Computed properties of La5In3 (P63/mcm)

This crystal was derived from La5Pb3 (P63/mcm) by replacing Pb by In.

r2SCAN: meta-GGA DFT (VASP), gave the structure
PBE: plane-wave DFT (VASP), relaxed for itself
PET-OMAD-S: machine-learned potential, relaxed for itself
RPBE: plane-wave DFT (Quantum ESPRESSO), at the r2SCAN geometry

Computing times, on virtual CPUs of a shared server
Method | k-points | One run
r2SCAN (VASP) | 4×4×5 | not given
PBE (VASP) | 4×4×5 | not given
RPBE (Quantum ESPRESSO) | 4×4×5 | 7 min on 6 CPUs
PET-OMAD-S | n/a | under 1 s on 1 CPU
One run is the wall time to compute the 16-atom cell from scratch, at fixed geometry with those k-points, plus any analysis of its bands, orbitals and charges, which differs between methods.

A machine-learned potential finds that this structure, once disturbed, distorts and gains at least 22 meV per atom. The density of states is a broadened average over interpolated bands, and can be 20% or more from the value at the Fermi level itself.

Property | r2SCAN | PBE | PET-OMAD-S | RPBE
Formation energy (eV/atom) | −0.494 | −0.368 | −0.387 | n/a
Volume per atom (Å³) | 34.97 | 34.08 | 31.70 | n/a
Density of states within 0.4 eV of E_F (states/eV per atom) | 1.22 | 1.53 | n/a | 1.47
Highest phonon at Γ (cm⁻¹) | n/a | n/a | 116 | n/a

It has no band gap in r2SCAN, and the states at the Fermi level are mainly La d and In p.

At 0 K, local-orbital PBE+D3(BJ) in the program CP2K finds it unstable, with imaginary vibration at the zone centre (down to 95i cm⁻¹).

data_La5In3
_symmetry_space_group_name_H-M 'P63/mcm'
_symmetry_Int_Tables_number 193
_cell_length_a 9.482
_cell_length_b 9.482
_cell_length_c 7.186
_cell_angle_alpha 90
_cell_angle_beta 90
_cell_angle_gamma 120
loop_
_atom_site_label
_atom_site_fract_x
_atom_site_fract_y
_atom_site_fract_z
La1 0.3333 0.6667 0
La2 0 0.2407 0.25
In1 0 0.598 0.25